Relaxed structures: NbSnS4

One point defect at a time was put into NbSnS4: S vacancy (next to 2 Nb and 1 Sn); S interstitial; Sn interstitial. The perfect cell has 24 atoms. Its lattice was held, and the atoms relaxed.

A neutral S vacancy (next to 2 Nb and 1 Sn) in NbSnS4 (P2/m), 24-atom cell, relaxed in PBE+D3(BJ):
23
Lattice="-5.5668 0 -6.4104 5.6382 0 -6.4847 5.6025 -7.0138 -0.0371" pbc="T T T"
S 4.204 -5.322 -11.697
S 1.598 -3.287 -10.79
S 1.585 0 -10.666
Nb 5.587 -5.434 -9.691
Nb -0.016 -1.58 -9.654
S 4.195 -3.493 -8.766
S -1.476 0 -8.51
S 7.053 -5.276 -7.669
S 1.417 -5.234 -7.735
S 1.45 -1.738 -7.632
Sn 5.501 -3.515 -6.562
Sn -0.102 -3.498 -6.525
Sn 0.086 0 -6.351
Sn -5.436 0 -6.277
S 4.2 -5.252 -5.16
S 4.168 -1.692 -5.25
S -1.403 -1.762 -5.122
S 1.562 -3.726 -4.343
S 1.289 0 -4.05
Nb 5.853 -4.85 -3.404
Nb 0.251 -2.164 -3.367
S 4.159 -3.521 -2.318
S 1.381 -1.78 -1.288

A neutral S interstitial in NbSnS4 (P2/m), 24-atom cell, relaxed in PBE+D3(BJ):
25
Lattice="-5.5668 0 -6.4104 5.6382 0 -6.4847 5.6025 -7.0138 -0.0371" pbc="T T T"
S 4.275 -5.412 -11.698
S 1.407 -3.486 -10.619
S 1.407 -0.02 -10.619
Nb 5.477 -5.337 -9.692
Nb -0.098 -1.753 -9.704
S 4.159 -3.539 -8.639
S -1.354 -0.01 -8.507
S 1.615 -5.387 -7.755
S 7.217 -5.134 -7.792
S 1.613 -1.753 -7.689
Sn 6.121 -6.913 -6.499
Sn 0.519 -3.608 -6.462
Sn 5.746 -3.443 -6.532
Sn -5.459 -0.063 -6.458
S 4.239 -5.108 -5.251
S -1.623 -2.775 -5.291
S -1.623 -0.732 -5.291
S 4.143 -1.753 -5.217
S 1.422 -3.483 -4.112
S 1.422 -0.024 -4.112
Nb -0.315 -1.753 -3.426
Nb 5.441 -5.184 -3.245
S 4.123 -6.982 -2.192
S 4.213 -3.497 -2.096
S 1.373 -1.753 -1.442

A neutral Sn interstitial in NbSnS4 (P2/m), 24-atom cell, relaxed in PBE+D3(BJ):
{"group": "C2/m", "cell": {"a": 11.205, "b": 14.028, "c": 8.49, "beta": 130.59}, "sites": [["Nb", "4h", 0, 0.114, 0.5], ["Nb", "4h", 0, 0.3534, 0.5], ["S", "4i", 0.19, 0.5, 0.6648], ["S", "4i", 0.2139, 0, 0.6485], ["S", "8j", 0.0043, 0.3622, 0.793], ["S", "8j", 0.0345, 0.1232, 0.8108], ["S", "8j", 0.2119, 0.2452, 0.6638], ["Sn", "2a", 0, 0, 0], ["Sn", "4e", 0.25, 0.25, 0], ["Sn", "4i", 0.189, 0.5, 0.9775]]}
